Relaxed structures: TiSi3O8

One point defect at a time was put into TiSi3O8: O vacancy (site 1 of 4); O vacancy (site 4 of 4); Si interstitial. The perfect cell has 36 atoms. Its lattice was held, and the atoms relaxed.

TiSi3O8 (P3), relaxed in HSE06:
{"group": "P3", "cell": {"a": 5.248, "c": 8.868}, "sites": [["O", "1a", 0, 0, 0.765], ["O", "1b", "1/3", "2/3", 0.2459], ["O", "3d", 0.0821, 0.3509, 0.4898], ["O", "3d", 0.1395, 0.8062, 0.0063], ["Si", "1a", 0, 0, 0.947], ["Si", "1b", "1/3", "2/3", 0.065], ["Si", "1b", "1/3", "2/3", 0.4264], ["Ti", "1a", 0, 0, 0.5624]]}

TiSi3O8 (P3), relaxed in r2SCAN+D3(BJ):
{"group": "P3", "cell": {"a": 5.133, "c": 8.888}, "sites": [["O", "1a", 0, 0, 0.7654], ["O", "1b", "1/3", "2/3", 0.246], ["O", "3d", 0.0603, 0.3525, 0.4893], ["O", "3d", 0.0988, 0.7655, 0.0066], ["Si", "1a", 0, 0, 0.9469], ["Si", "1b", "1/3", "2/3", 0.0656], ["Si", "1b", "1/3", "2/3", 0.4259], ["Ti", "1a", 0, 0, 0.5626]]}

A neutral O vacancy (site 1 of 4) in TiSi3O8 (P3), 36-atom cell, relaxed in HSE06:
35
Lattice="0 9.0891 0 7.8714 -4.5445 0 2.6238 4.5445 -8.8684" pbc="T T T"
O 7.912 3 -8.814
O 5.12 7.451 -8.775
O 3.964 9.812 -8.815
O 2.828 12.183 -8.84
O 9.381 0.82 -8.66
O 6.664 9.697 -8.717
Si 5.038 5.86 -8.381
Si 2.643 10.638 -8.365
Si 7.959 1.487 -8.233
O 5.078 5.768 -6.751
O 2.569 10.615 -6.756
O 7.926 1.573 -6.622
Si 5.179 6.037 -5.158
Si 2.576 10.657 -5.155
Si 7.846 1.58 -5.017
O 5.627 7.554 -4.81
O 3.038 3.019 -4.613
O 8.961 5.81 -4.591
O 6.339 1.239 -4.533
O 3.726 5.792 -4.482
O 3.578 9.543 -4.547
O 8.837 0.47 -4.379
O 8.262 3.024 -4.411
O 6.23 5.036 -4.432
Ti 5.201 -0.01 -3.957
Ti 2.608 4.566 -3.823
Ti 7.865 4.655 -3.79
O 5.239 -0.112 -2.149
O 2.728 4.459 -2.024
O 8.091 4.787 -1.986
Si 5.218 -0.03 -0.527
Si 0.273 0.146 -0.354
Si 2.666 4.449 -0.405
O 3.798 0.624 -0.061
O 6.514 0.859 -0.055

A neutral O vacancy (site 1 of 4) in TiSi3O8 (P3), 36-atom cell, relaxed in PBEsol:
35
Lattice="0 9.0581 0 7.8445 -4.529 0 2.6148 4.529 -8.9042" pbc="T T T"
O 3.956 9.784 -8.868
O 2.834 12.151 -8.882
O 7.883 2.992 -8.838
O 5.086 7.422 -8.792
O 9.37 0.831 -8.668
O 6.655 9.646 -8.734
Si 5.008 5.826 -8.415
Si 2.634 10.605 -8.408
Si 7.939 1.483 -8.244
O 5.056 5.706 -6.778
O 2.552 10.568 -6.794
O 7.904 1.576 -6.627
Si 5.155 6.01 -5.184
Si 2.561 10.622 -5.186
Si 7.817 1.579 -5.016
O 5.64 7.531 -4.863
O 3.064 3.014 -4.651
O 8.903 5.832 -4.619
O 3.538 9.478 -4.568
O 6.289 1.271 -4.543
O 3.686 5.811 -4.503
O 8.782 0.436 -4.371
O 8.268 3.019 -4.403
O 6.184 4.992 -4.43
Ti 5.177 -0.019 -3.985
Ti 2.602 4.548 -3.836
Ti 7.837 4.653 -3.796
O 5.221 -0.142 -2.176
O 2.749 4.425 -2.035
O 8.074 4.805 -1.991
Si 5.198 -0.033 -0.549
Si 0.291 0.162 -0.353
Si 2.668 4.427 -0.409
O 3.772 0.618 -0.088
O 6.486 0.873 -0.081

A neutral O vacancy (site 1 of 4) in TiSi3O8 (P3), 36-atom cell, relaxed in r2SCAN:
35
Lattice="0 9.0087 0 7.8017 -4.5043 0 2.6006 4.5043 -8.8891" pbc="T T T"
O 3.936 9.725 -8.852
O 2.822 12.081 -8.873
O 7.845 2.972 -8.819
O 5.063 7.376 -8.773
O 6.622 9.59 -8.712
O 9.323 0.82 -8.643
Si 4.983 5.788 -8.396
Si 2.621 10.545 -8.394
Si 7.899 1.472 -8.221
O 5.035 5.669 -6.765
O 2.536 10.512 -6.786
O 7.862 1.566 -6.61
Si 5.124 5.977 -5.179
Si 2.542 10.569 -5.184
Si 7.771 1.573 -5.006
O 5.626 7.489 -4.869
O 3.065 2.999 -4.656
O 8.843 5.83 -4.62
O 3.496 9.416 -4.564
O 6.244 1.289 -4.538
O 3.655 5.805 -4.506
O 8.714 0.422 -4.358
O 8.242 3.002 -4.397
O 6.13 4.952 -4.417
Ti 5.144 -0.017 -3.983
Ti 2.588 4.526 -3.83
Ti 7.793 4.635 -3.788
O 5.194 -0.152 -2.17
O 2.743 4.397 -2.025
O 8.032 4.79 -1.981
Si 5.171 -0.039 -0.549
Si 2.657 4.398 -0.406
Si 0.294 0.161 -0.35
O 3.753 0.609 -0.089
O 6.452 0.866 -0.085

A neutral O vacancy (site 1 of 4) in TiSi3O8 (P3), 36-atom cell, relaxed in r2SCAN+D3(BJ):
35
Lattice="0 8.8911 0 7.6999 -4.4455 0 2.5666 4.4455 -8.8875" pbc="T T T"
O 5.093 7.162 -8.877
O 6.592 9.374 -8.678
O 3.915 9.454 -8.657
O 9.269 0.648 -8.484
Si 4.95 5.617 -8.392
Si 2.613 10.363 -8.383
Si 7.857 1.385 -8.203
O 4.945 5.584 -6.759
O 2.414 10.512 -6.791
O 7.748 1.649 -6.615
Si 5.02 5.942 -5.185
Si 2.458 10.513 -5.188
Si 7.639 1.625 -5.012
O 5.564 7.448 -4.926
O 6.098 1.377 -4.569
O 3.038 3.025 -4.623
O 8.66 5.87 -4.602
O 3.382 9.313 -4.613
O 3.544 5.839 -4.511
O 8.536 0.438 -4.361
O 8.145 3.028 -4.377
O 5.98 4.911 -4.374
Ti 5.038 0.034 -4.024
Ti 2.516 4.541 -3.806
Ti 7.655 4.646 -3.759
O 5.097 -0.125 -2.213
O 2.658 4.433 -1.996
O 7.891 4.807 -1.954
Si 5.146 -0.122 -0.592
Si 2.654 4.281 -0.381
Si 0.342 0.099 -0.347
O 5.322 -1.644 -0.083
O 6.403 0.795 -0.112
O 0.345 7.374 -0.131
O 3.736 0.418 -0.01

A neutral O vacancy (site 4 of 4) in TiSi3O8 (P3), 36-atom cell, relaxed in HSE06:
{"group": "R3", "cell": {"a": 9.089, "c": 26.605}, "sites": [["O", "3a", 0, 0, 0.2457], ["O", "3a", 0, 0, 0.9229], ["O", "9b", 0.0038, 0.3645, 0.0773], ["O", "9b", 0.1692, 0.4965, 0.3235], ["O", "9b", 0.1703, 0.4951, 0.9928], ["O", "9b", 0.1708, 0.495, 0.6705], ["O", "9b", 0.1837, 0.0478, 0.5143], ["O", "9b", 0.1855, 0.0492, 0.1635], ["O", "9b", 0.1867, 0.0567, 0.8406], ["Si", "3a", 0, 0, 0.1853], ["Si", "3a", 0, 0, 0.3064], ["Si", "3a", 0, 0, 0.5393], ["Si", "3a", 0, 0, 0.6346], ["Si", "3a", 0, 0, 0.8625], ["Si", "3a", 0, 0, 0.9837], ["Si", "9b", 0.0082, 0.3344, 0.3498], ["Ti", "9b", 0.0067, 0.3476, 0.146]]}

A neutral O vacancy (site 4 of 4) in TiSi3O8 (P3), 36-atom cell, relaxed in PBEsol:
{"group": "R3", "cell": {"a": 9.058, "c": 26.712}, "sites": [["O", "3a", 0, 0, 0.245], ["O", "3a", 0, 0, 0.9234], ["O", "9b", 0.0021, 0.3661, 0.0775], ["O", "9b", 0.0162, 0.1754, 0.0046], ["O", "9b", 0.0185, 0.1767, 0.3254], ["O", "9b", 0.0187, 0.1765, 0.6568], ["O", "9b", 0.1866, 0.0533, 0.5144], ["O", "9b", 0.1886, 0.0552, 0.1628], ["O", "9b", 0.1896, 0.0624, 0.8411], ["Si", "3a", 0, 0, 0.1846], ["Si", "3a", 0, 0, 0.3057], ["Si", "3a", 0, 0, 0.5394], ["Si", "3a", 0, 0, 0.6343], ["Si", "3a", 0, 0, 0.863], ["Si", "3a", 0, 0, 0.9841], ["Si", "9b", 0.0096, 0.3352, 0.35], ["Ti", "9b", 0.0065, 0.3482, 0.146]]}

A neutral O vacancy (site 4 of 4) in TiSi3O8 (P3), 36-atom cell, relaxed in r2SCAN:
{"group": "R3", "cell": {"a": 9.009, "c": 26.667}, "sites": [["O", "3a", 0, 0, 0.0886], ["O", "3a", 0, 0, 0.4096], ["O", "9b", 0.0341, 0.3354, 0.5894], ["O", "9b", 0.0569, 0.1879, 0.8189], ["O", "9b", 0.0584, 0.1898, 0.1706], ["O", "9b", 0.0658, 0.1906, 0.4917], ["O", "9b", 0.1747, 0.4904, 0.9952], ["O", "9b", 0.1758, 0.4893, 0.6749], ["O", "9b", 0.1763, 0.4895, 0.3432], ["Si", "3a", 0, 0, 0.0281], ["Si", "3a", 0, 0, 0.1489], ["Si", "3a", 0, 0, 0.349], ["Si", "3a", 0, 0, 0.4699], ["Si", "3a", 0, 0, 0.6991], ["Si", "3a", 0, 0, 0.794], ["Si", "9b", 0.0017, 0.3432, 0.3167], ["Ti", "9b", 0.0152, 0.3397, 0.5206]]}

A neutral Si interstitial in TiSi3O8 (P3), 36-atom cell, relaxed in HSE06:
37
Lattice="0 9.0891 0 7.8714 -4.5445 0 2.6238 4.5445 -8.8684" pbc="T T T"
O 6.681 5.242 -8.827
O 9.336 0.704 -8.585
O 7.939 2.944 -8.619
O 4.068 9.775 -8.599
O 9.286 5.197 -8.401
Si 5.318 5.97 -8.357
Si 7.93 1.391 -8.198
Si 2.756 10.587 -8.15
O 5.193 5.986 -6.75
O 7.708 1.253 -6.624
O 2.873 10.802 -6.557
Si 5.158 6.049 -5.137
Si 7.574 1.49 -5.043
Si 2.507 10.758 -5.011
O 8.079 2.986 -4.691
O 8.861 5.81 -4.677
O 3.618 5.855 -4.612
O 5.665 7.491 -4.609
O 6.082 1.27 -4.518
O 6.13 4.939 -4.493
O 8.638 0.476 -4.322
O 2.915 3.062 -4.34
O 3.44 9.59 -4.249
Ti 7.792 4.547 -3.887
Ti 2.447 4.702 -3.824
Ti 5.287 -0.162 -3.609
Si 2.868 8.354 -3.199
O 7.652 4.559 -2.075
O 2.526 4.699 -2.042
O 5.759 -0.077 -1.86
Si 7.9 4.474 -0.483
Si 2.687 4.501 -0.447
Si 5.439 -0.086 -0.279
O 1.448 0.617 -0.121
O 2.687 2.936 -0.057
O 4.091 5.17 -0.054
O 0.066 7.469 -0.021

A neutral Si interstitial in TiSi3O8 (P3), 36-atom cell, relaxed in PBEsol:
37
Lattice="0 9.0581 0 7.8445 -4.529 0 2.6148 4.529 -8.9042" pbc="T T T"
O 7.862 2.851 -8.786
O 9.391 0.686 -8.605
O 6.752 5.248 -8.645
O 4.19 9.765 -8.5
O 9.383 4.975 -8.428
Si 7.927 1.312 -8.298
Si 5.307 5.905 -8.316
Si 2.786 10.495 -8.169
O 7.63 1.207 -6.722
O 5.088 6.017 -6.713
O 2.816 10.839 -6.589
Si 7.507 1.523 -5.143
Si 5.126 6.101 -5.09
Si 2.485 10.788 -5.027
O 8.023 3.036 -4.857
O 8.803 5.879 -4.668
O 6.006 1.34 -4.596
O 5.691 7.545 -4.595
O 3.57 5.983 -4.521
O 8.568 0.522 -4.372
O 2.929 3.135 -4.369
O 6.083 4.97 -4.447
O 3.412 9.59 -4.285
Ti 7.788 4.546 -3.915
Ti 2.393 4.751 -3.816
Ti 5.248 -0.07 -3.623
Si 2.832 8.257 -3.314
O 7.708 4.524 -2.092
O 2.398 4.681 -2.025
O 5.643 0.057 -1.856
Si 7.925 4.386 -0.491
Si 2.69 4.426 -0.446
Si 5.434 -0.115 -0.255
O 4.183 4.971 -0.159
O 1.54 0.438 -0.067
O 2.606 2.848 -0.09
O 7.857 2.809 -0.103

A neutral Si interstitial in TiSi3O8 (P3), 36-atom cell, relaxed in r2SCAN:
37
Lattice="0 9.0087 0 7.8017 -4.5043 0 2.6006 4.5043 -8.8891" pbc="T T T"
O 7.821 2.848 -8.788
O 6.717 5.235 -8.734
O 9.344 0.697 -8.545
O 4.17 9.723 -8.474
O 9.324 4.963 -8.369
Si 5.283 5.881 -8.364
Si 7.88 1.324 -8.276
Si 2.775 10.444 -8.116
O 5.089 5.97 -6.762
O 7.557 1.255 -6.71
O 2.814 10.759 -6.535
Si 7.463 1.516 -5.129
Si 5.088 6.048 -5.144
Si 2.474 10.707 -4.982
O 8.018 3.002 -4.8
O 5.97 1.349 -4.575
O 8.75 5.835 -4.631
O 3.54 5.916 -4.592
O 5.653 7.478 -4.632
O 6.022 4.907 -4.493
O 8.497 0.472 -4.395
O 2.92 3.085 -4.307
O 3.385 9.511 -4.236
Ti 7.703 4.517 -3.889
Ti 2.373 4.72 -3.819
Ti 5.256 -0.099 -3.611
Si 2.841 8.242 -3.195
O 7.568 4.493 -2.063
O 2.383 4.724 -2.021
O 5.737 0.044 -1.858
Si 2.674 4.428 -0.455
Si 7.857 4.368 -0.479
Si 5.436 -0.105 -0.276
O 4.165 4.95 -0.151
O 1.525 0.451 -0.123
O 2.582 2.849 -0.134
O 7.811 2.807 -0.051

A neutral Si interstitial in TiSi3O8 (P3), 36-atom cell, relaxed in r2SCAN+D3(BJ):
37
Lattice="0 8.8911 0 7.6999 -4.4455 0 2.5666 4.4455 -8.8875" pbc="T T T"
O 9.265 0.723 -8.587
O 6.685 5.22 -8.62
O 4.188 9.633 -8.408
Si 7.769 1.275 -8.341
O 9.269 4.746 -8.321
Si 5.2 5.775 -8.324
Si 2.743 10.263 -8.067
O 7.429 1.213 -6.778
O 4.954 5.914 -6.727
O 2.744 10.62 -6.497
Si 7.337 1.546 -5.21
Si 5.025 6.05 -5.116
O 7.919 3.033 -4.939
Si 2.466 10.572 -4.93
O 5.705 7.438 -4.652
O 5.852 1.422 -4.633
O 8.635 5.8 -4.535
O 3.472 6.037 -4.504
O 8.357 0.509 -4.432
O 5.871 4.854 -4.444
O 2.912 3.101 -4.302
O 3.355 9.345 -4.226
Ti 7.569 4.463 -3.903
Ti 2.311 4.719 -3.805
Ti 5.247 -0.042 -3.597
Si 2.926 7.93 -3.265
O 7.523 4.364 -2.079
O 2.262 4.665 -2.011
O 5.667 0.157 -1.829
Si 2.619 4.339 -0.461
Si 7.772 4.251 -0.486
Si 5.374 -0.105 -0.262
O 2.447 2.766 -0.153
O 4.152 4.768 -0.224
O 1.559 0.309 -0.081
O 5.061 -1.665 -0.003
O 7.615 2.705 -0.041
